Relaxed structures: BaS

In BaS, every Ba atom was replaced by Mg, Ca or Sr. Each began in the structure of BaS, and the atoms and the lattice relaxed within its symmetry.

BaS (Fm-3m), relaxed in PBE+D3(BJ) (Quantum ESPRESSO):
{"group": "Fm-3m", "cell": {"a": 6.371}, "sites": [["Ba", "4a", 0, 0, 0], ["S", "4b", 0, 0, 0.5]]}

MgS (Fm-3m), relaxed in PBE+D3(BJ) (Quantum ESPRESSO):
{"group": "Fm-3m", "cell": {"a": 5.152}, "sites": [["Mg", "4a", 0, 0, 0], ["S", "4b", 0, 0, 0.5]]}

CaS (Fm-3m), relaxed in PBE+D3(BJ) (Quantum ESPRESSO):
{"group": "Fm-3m", "cell": {"a": 5.632}, "sites": [["Ca", "4a", 0, 0, 0], ["S", "4b", 0, 0, 0.5]]}

SrS (Fm-3m), relaxed in PBE+D3(BJ) (Quantum ESPRESSO):
{"group": "Fm-3m", "cell": {"a": 5.983}, "sites": [["S", "4b", 0, 0, 0.5], ["Sr", "4a", 0, 0, 0]]}

SrS (Fm-3m), held on the lattice of BaS, relaxed in PBEsol (GPAW):
{"group": "Fm-3m", "cell": {"a": 6.352}, "sites": [["S", "4b", 0, 0, 0.5], ["Sr", "4a", 0, 0, 0]]}

SrS (Fm-3m), held on the lattice of BaS, relaxed in PBE+D3(BJ) (Quantum ESPRESSO):
{"group": "Fm-3m", "cell": {"a": 6.371}, "sites": [["S", "4b", 0, 0, 0.5], ["Sr", "4a", 0, 0, 0]]}

SrS (Fm-3m), held on the lattice of BaS, relaxed in PBE (CP2K):
{"group": "Fm-3m", "cell": {"a": 6.444}, "sites": [["S", "4b", 0, 0, 0.5], ["Sr", "4a", 0, 0, 0]]}
